Computed properties of La2PdCoSi4 (Amm2)

This crystal was built from La2PdNiSi4 (Amm2; itself made from Mg2LaNi by substitution) by replacing Ni by Co.

PBEsol: plane-wave DFT (VASP), gave the structure
PET-OMat-S: machine-learned potential, relaxed for itself

Computing times, on virtual CPUs of a shared server
Method | k-points | One run
PBEsol (VASP) | 6×10×10 | 2.8 min on 8 CPUs
PET-OMat-S | n/a | under 1 s on 1 CPU
One run is the wall time to compute the 8-atom cell from scratch, at fixed geometry with those k-points, plus any analysis of its bands, orbitals and charges, which differs between methods.

A machine-learned potential finds that this structure, once disturbed, distorts and gains at least 89 meV per atom. The density of states is a broadened average over interpolated bands, and can be 20% or more from the value at the Fermi level itself. The properties listed below are for a state with no moment on Co.

The crystal is orthorhombic (Amm2). Its primitive cell in extended XYZ format, in Å:
8
Lattice="6.5146 0 0 0 1.9636 5.7396 0 -1.9636 5.7396" pbc="T T T"
Si 4.473 0 1.938
Si 5.115 0 9.491
Si 2.041 0 1.938
Si 1.4 0 9.491
Co 3.257 0 8.111
Pd 0 0 3.388
La 0 0 6.494
La 3.257 0 5.067

Formation energy (eV/atom): PBEsol gives −0.772, PET-OMat-S gives −0.697
Volume per atom (Å³): PBEsol gives 18.36, PET-OMat-S gives 18.96
Density of states at E_F (states/eV per atom): PBEsol gives 0.36

It has no band gap in PBEsol.

At 0 K, PET-OMat-S finds it unstable against strain.